Orthorhombic Cu2TlInSe4 from first principles

Cu2TlInSe4 was modelled from CuInSe2 (I-42d) by making a 2 + 2 superlattice of In and Tl (001) planes.

How was it computed?
VASP relaxed the cell in r2SCAN, with PBE PAW potentials (Cu, Se, In_d, Tl_d), a 500 eV cutoff, Gaussian smearing of 0.1 eV. A copy was also relaxed with PBEsol (Quantum ESPRESSO) and the machine-learned potential PET-OMat-S.

Computing times, on virtual CPUs of a shared Intel Xeon server
Method | k-points | One run
r2SCAN (VASP) | 5×5×2 | not given
r2SCAN (GPAW) | 5×5×2 | 15 min on 8 CPUs
PBEsol (Quantum ESPRESSO) | 5×5×2 | not given
MS-B86bl (VASP) | 5×5×2 | not given
HSE06 (VASP) | 8×8×4 | not given
PET-OMat-S | n/a | under 1 s on 1 CPU
One run is the wall time to compute the 16-atom cell from scratch, at fixed geometry with those k-points, plus any analysis of its bands, orbitals and charges, which differs between methods. HSE06 (VASP) takes its exact exchange from every second k-point along each axis.

Where are the atoms?
data_Cu2TlInSe4
_symmetry_space_group_name_H-M 'P2221'
_symmetry_Int_Tables_number 17
_cell_length_a 5.855
_cell_length_b 11.766
_cell_length_c 5.84
_cell_angle_alpha 90
_cell_angle_beta 90
_cell_angle_gamma 90
loop_
_atom_site_label
_atom_site_fract_x
_atom_site_fract_y
_atom_site_fract_z
Cu1 0.5 0.1278 0.25
Cu2 0 0.3775 0.25
Se1 0.2972 0 0
Se2 0.2208 0.5 0
Se3 0.2547 0.2555 0.4627
Tl1 0 0.1254 0.75
In1 0.5 0.6239 0.25

Tl has 4 Se at 2.71 to 2.72 Å; In has 4 Se at 2.62 to 2.63 Å; Cu has 4 Se at 2.41 to 2.42 Å.

What does the calculation predict?
Property | r2SCAN | PBEsol | PET-OMat-S
Formation energy (eV/atom) | −0.432 | −0.302 | −0.334
Volume per atom (Å³) | 25.15 | 24.53 | 25.96
Bulk modulus (GPa) | n/a | n/a | 50

It has no band gap in r2SCAN.

What is known of its stability?
At 0 K, PET-OMat-S finds no imaginary vibration in a supercell of 64 atoms.